Relaxed structures: ZrO2

In ZrO2, every O atom was replaced by S or Se. Each began in the structure of ZrO2, and the atoms and the lattice relaxed within its symmetry.

ZrO2 (Fm-3m), unstable to distortion according to a learned potential, relaxed in vdW-DF-cx (SIESTA):
{"group": "Fm-3m", "cell": {"a": 5.087}, "sites": [["O", "8c", 0.25, 0.25, 0.25], ["Zr", "4a", 0, 0, 0]]}

ZrS2 (Fm-3m), unstable to distortion according to a learned potential, relaxed in LDA (ABINIT):
{"group": "Fm-3m", "cell": {"a": 6.146}, "sites": [["S", "8c", 0.25, 0.25, 0.25], ["Zr", "4a", 0, 0, 0]]}

ZrS2 (Fm-3m), unstable to distortion according to a learned potential, relaxed in vdW-DF-cx (SIESTA):
{"group": "Fm-3m", "cell": {"a": 6.223}, "sites": [["S", "8c", 0.25, 0.25, 0.25], ["Zr", "4a", 0, 0, 0]]}

ZrSe2 (Fm-3m), unstable to distortion according to a learned potential, relaxed in LDA (ABINIT):
{"group": "Fm-3m", "cell": {"a": 6.458}, "sites": [["Se", "8c", 0.25, 0.25, 0.25], ["Zr", "4a", 0, 0, 0]]}

ZrSe2 (Fm-3m), unstable to distortion according to a learned potential, relaxed in vdW-DF-cx (SIESTA):
{"group": "Fm-3m", "cell": {"a": 6.573}, "sites": [["Se", "8c", 0.25, 0.25, 0.25], ["Zr", "4a", 0, 0, 0]]}
